Relaxed structures: Mg2CdZnTe4

One point defect at a time was put into Mg2CdZnTe4: Te vacancy (next to 1 Cd, 2 Mg and 1 Zn); Te vacancy (next to 3 Mg and 1 Zn). The perfect cell has 32 atoms. Its lattice was held, and the atoms relaxed.

A neutral Te vacancy (next to 1 Cd, 2 Mg and 1 Zn) in Mg2CdZnTe4 (Cm), 32-atom cell, relaxed in PBE:
31
Lattice="0 -9.1108 0 3.7299 4.5554 -6.967 13.1679 4.5554 7.0896" pbc="T T T"
Mg 3.177 -2.195 -5.827
Mg 3.177 2.195 -5.827
Te 5.642 -2.295 -4.491
Te 5.642 2.295 -4.491
Mg 5.76 -4.555 -2.78
Mg 5.74 0 -2.848
Cd 9.754 -2.28 -2.208
Cd 9.754 2.28 -2.208
Cd 1.146 0 -2.07
Te 8.223 0 -1.47
Te 8.247 4.555 -1.475
Te 3.664 -4.555 -0.919
Te 3.761 0 -0.82
Te 12.253 2.292 -0.734
Te 12.253 6.819 -0.734
Zn 11.753 0 0.493
Zn 3.904 -6.775 0.597
Zn 3.904 -2.336 0.597
Zn 12.384 4.555 0.865
Mg 7.795 -4.555 1.267
Mg 7.743 0 1.281
Te 6.289 -2.296 1.929
Te 6.289 2.296 1.929
Te 14.757 4.555 2.098
Te 10.252 0 2.639
Te 10.319 4.555 2.568
Cd 15.107 0 3.399
Mg 10.641 -2.338 4.269
Mg 10.641 2.338 4.269
Te 13.089 -2.075 5.5
Te 13.089 2.075 5.5

A neutral Te vacancy (next to 3 Mg and 1 Zn) in Mg2CdZnTe4 (Cm), 32-atom cell, relaxed in PBE:
31
Lattice="0 -9.1108 0 3.7299 4.5554 -6.967 13.1679 4.5554 7.0896" pbc="T T T"
Te 5.639 -2.231 -4.53
Te 5.639 2.231 -4.53
Mg 5.778 -4.555 -2.919
Mg 5.82 0 -2.766
Cd 1.319 -4.555 -2.239
Cd 9.655 -2.193 -2.177
Cd 9.655 2.193 -2.177
Te 8.203 4.555 -1.514
Te 8.186 0 -1.172
Te 3.815 -4.555 -0.844
Te 3.704 0 -0.848
Te 12.213 2.33 -0.825
Te 12.213 6.781 -0.825
Zn 12.957 0 0.184
Zn 3.973 -6.853 0.68
Zn 3.973 -2.258 0.68
Zn 12.336 4.555 0.834
Mg 16.319 2.332 1.158
Mg 16.319 6.779 1.158
Mg 7.821 -4.555 1.253
Mg 8.177 0 1.767
Te 14.926 0 1.927
Te 14.785 4.555 1.949
Te 6.37 -2.248 1.975
Te 6.37 2.248 1.975
Te 10.312 4.555 2.591
Mg 10.257 -1.842 3.885
Mg 10.257 1.842 3.885
Cd 14.364 4.555 4.786
Te 12.784 -2.218 5.318
Te 12.784 2.218 5.318
